Monoclinic Pb6S2Se3Te from first principles

The starting structure is that of Pb2SSe (P4/mmm), with 1/3 of the S replaced by Te in one ordered arrangement.

Method
The geometry is from r2SCAN (our DFT code, 500 eV cutoff) under symmetry constraints. Single-point runs followed with the hybrid HSE06 (VASP).

Computing times, on virtual CPUs of a shared AMD EPYC server
Method | k-points | One run
r2SCAN (our DFT code) | 3×6×2 | 65 s on 1 CPU
r2SCAN (VASP) | 3×6×2 | not given
mBEEF (VASP) | 3×6×2 | not given
r2SCAN+rVV10 (our DFT code) | 3×6×2 | 28 s on 2 CPUs
HSE06 (VASP) | 2×3×1 | not given
One run is the wall time to compute the 12-atom cell from scratch, at fixed geometry with those k-points, plus any analysis of its bands, orbitals and charges, which differs between methods.

Spin-orbit coupling is left out of the properties listed below, though the crystal holds Pb and Te. The formation energy's elemental references include the S8 molecule.

Structure
The crystal is monoclinic (P2/m). Its primitive cell in fractional coordinates:
a, b, c = 7.552, 4.361, 10.688 Å; α, β, γ = 90°, 90.09°, 90°
S 0.3333 0 0.8436
S 0.6667 0 0.1564
Se 0.8331 0.5 0.8335
Se 0.1669 0.5 0.1665
Se 0.5 0.5 0.5
Te 0 0 0.5
Pb 0.6536 0 0.6732
Pb 0.5 0.5 0
Pb 0 0 0
Pb 0.8202 0.5 0.3174
Pb 0.3464 0 0.3268
Pb 0.1798 0.5 0.6826

Stability
The polar vibrations of monochalcogenides of Ge, Sn or Pb are sensitive to the pseudopotential, the basis and, with a narrow gap or none, the k-mesh. Under one functional, two programs can differ on them by tens of cm⁻¹, and even on whether the cell is stable, so a difference between methods needn't come from the functional. At 0 K, r2SCAN finds a vibration that is very soft or unstable, though PBEsol in our DFT code finds no imaginary vibration at the zone centre.

Properties
Band gap (eV): r2SCAN gives 0.63, HSE06 gives 0.77
Formation energy (eV/atom): r2SCAN gives −0.644
Volume per atom (Å³): r2SCAN gives 29.33

In r2SCAN the gap is direct; the valence edge is mainly Se p and Pb s; the conduction edge is mainly Pb p and Se s. PBEsol in our DFT code disagrees on the band gap, giving 0.13 eV. LDA in the program GPAW disagrees on the band gap, giving 0.20 eV.